Relaxed structures: Hf2SnSiO8

One point defect at a time was put into Hf2SnSiO8: Sn vacancy; Hf-on-Sn antisite. The perfect cell has 48 atoms. Its lattice was held, and the atoms relaxed.

A neutral Sn vacancy in Hf2SnSiO8 (I-4m2), 48-atom cell, spin-polarized, relaxed in r2SCAN:
{"group": "I-42m", "cell": {"a": 9.48, "c": 12.756}, "sites": [["Hf", "4c", 0, 0.5, 0], ["Hf", "4e", 0, 0, 0.2536], ["Hf", "8i", 0.2484, 0.2484, 0.8899], ["O", "8i", 0.0968, 0.0968, 0.3844], ["O", "8i", 0.0974, 0.0974, 0.8917], ["O", "8i", 0.1547, 0.1547, 0.212], ["O", "8i", 0.1618, 0.1618, 0.7155], ["O", "16j", 0.0963, 0.4016, 0.3608], ["O", "16j", 0.1575, 0.337, 0.0405], ["Si", "8i", 0.2499, 0.2499, 0.1296], ["Sn", "2a", 0, 0, 0], ["Sn", "4d", 0, 0.5, 0.25]]}

A neutral Sn vacancy in Hf2SnSiO8 (I-4m2), 48-atom cell, spin-polarized, relaxed in PBEsol:
{"group": "I-42m", "cell": {"a": 9.479, "c": 12.73}, "sites": [["Hf", "4c", 0, 0.5, 0], ["Hf", "4e", 0, 0, 0.2568], ["Hf", "8i", 0.2478, 0.2478, 0.3914], ["O", "8i", 0.0933, 0.0933, 0.3904], ["O", "8i", 0.0986, 0.0986, 0.8902], ["O", "8i", 0.1555, 0.1555, 0.2125], ["O", "8i", 0.1597, 0.1597, 0.7127], ["O", "16j", 0.094, 0.3992, 0.3615], ["O", "16j", 0.1563, 0.3366, 0.0393], ["Si", "8i", 0.2494, 0.2494, 0.1287], ["Sn", "2a", 0, 0, 0], ["Sn", "4d", 0, 0.5, 0.25]]}

A neutral Hf-on-Sn antisite in Hf2SnSiO8 (I-4m2), 48-atom cell, relaxed in r2SCAN:
{"group": "I-42m", "cell": {"a": 9.48, "c": 12.756}, "sites": [["Hf", "2b", 0, 0, 0.5], ["Hf", "4c", 0, 0.5, 0], ["Hf", "4e", 0, 0, 0.2509], ["Hf", "8i", 0.2497, 0.2497, 0.8707], ["O", "8i", 0.097, 0.097, 0.89], ["O", "8i", 0.0992, 0.0992, 0.3922], ["O", "8i", 0.1587, 0.1587, 0.7102], ["O", "8i", 0.16, 0.16, 0.2116], ["O", "16j", 0.0974, 0.4024, 0.8588], ["O", "16j", 0.1583, 0.3412, 0.039], ["Si", "8i", 0.2499, 0.2499, 0.1238], ["Sn", "2a", 0, 0, 0], ["Sn", "4d", 0, 0.5, 0.25]]}

A neutral Hf-on-Sn antisite in Hf2SnSiO8 (I-4m2), 48-atom cell, relaxed in PBEsol:
{"group": "I-42m", "cell": {"a": 9.479, "c": 12.73}, "sites": [["Hf", "2b", 0, 0, 0.5], ["Hf", "4c", 0, 0.5, 0], ["Hf", "4e", 0, 0, 0.2513], ["Hf", "8i", 0.2497, 0.2497, 0.8714], ["O", "8i", 0.0967, 0.0967, 0.8889], ["O", "8i", 0.0991, 0.0991, 0.3921], ["O", "8i", 0.1586, 0.1586, 0.7111], ["O", "8i", 0.16, 0.16, 0.213], ["O", "16j", 0.0972, 0.4026, 0.3598], ["O", "16j", 0.1581, 0.3407, 0.0377], ["Si", "8i", 0.2497, 0.2497, 0.1239], ["Sn", "2a", 0, 0, 0], ["Sn", "4d", 0, 0.5, 0.25]]}
